Trigonal Cu2TeCl6 from first principles

The starting structure is a calculated one, made by putting other elements into a structure from the Materials Project or the Crystallography Open Database and relaxing it with the learned potential PET-OMat.

How was it computed?
The geometry is from HSE06+D3 (VASP, 500 eV cutoff) under symmetry constraints. Values from r2SCAN+D3(BJ) (VASP) and the machine-learned potential SevenNet-0+D3(BJ) follow a separate relaxation.

Computing times, on virtual CPUs of a shared Intel Xeon server
Method | k-points | One run
HSE06+D3 (VASP) | 3×3×3 | 5.2 min on 12 CPUs
r2SCAN+D3(BJ) (VASP) | 5×5×5 | 2.5 min on 8 CPUs
mBEEF (VASP) | 5×5×5 | 11 min on 2 CPUs
SevenNet-0+D3(BJ) | n/a | under 1 s on 1 CPU
One run is the wall time to compute the 9-atom cell from scratch, at fixed geometry with those k-points, plus any analysis of its bands, orbitals and charges, which differs between methods. Semilocal runs correct the energies, forces and stresses of HSE06+D3 (VASP) for a coarse k-mesh, and a single run's time leaves them out.

Spin-orbit coupling is left out of the properties listed below, though the crystal holds Te. HSE06+D3 (VASP): In tests on layered crystals, this functional mostly had a layer's own lattice within 1%, but put the layers 2 to 3% too far apart. The HSE06+D3 k-mesh is coarse, which can put its gap about 0.05 eV off.

What does the calculation predict?
Property | HSE06+D3 | r2SCAN+D3(BJ) | SevenNet-0+D3(BJ)
Band gap (eV) | 2.87 | 1.67 | n/a
Formation energy (eV/atom) | n/a | −0.663 | −0.639
Volume per atom (Å³) | 25.33 | 23.51 | 23.80
Bulk modulus (GPa) | n/a | n/a | 18
Harmonic-mean electron mass (m_e) | n/a | 0.872 | n/a

What is known of its stability?
At 0 K, SevenNet-0+D3(BJ) finds no imaginary vibration in a supercell of 72 atoms.

Where are the atoms?
The crystal is trigonal (R-3). Its primitive cell in POSCAR format:
Cu2TeCl6
1.0
3.2522 1.8777 6.223
-3.2522 1.8777 6.223
0 -3.7554 6.223
Cl Cu Te
6 2 1
Direct
0.3959 0.7577 0.0863
0.6041 0.2423 0.9137
0.7577 0.0863 0.3959
0.2423 0.9137 0.6041
0.0863 0.3959 0.7577
0.9137 0.6041 0.2423
0.7416 0.7416 0.7416
0.2584 0.2584 0.2584
0 0 0

Cu has 3 Cl at 2.25 Å; Te has 6 Cl at 2.56 Å.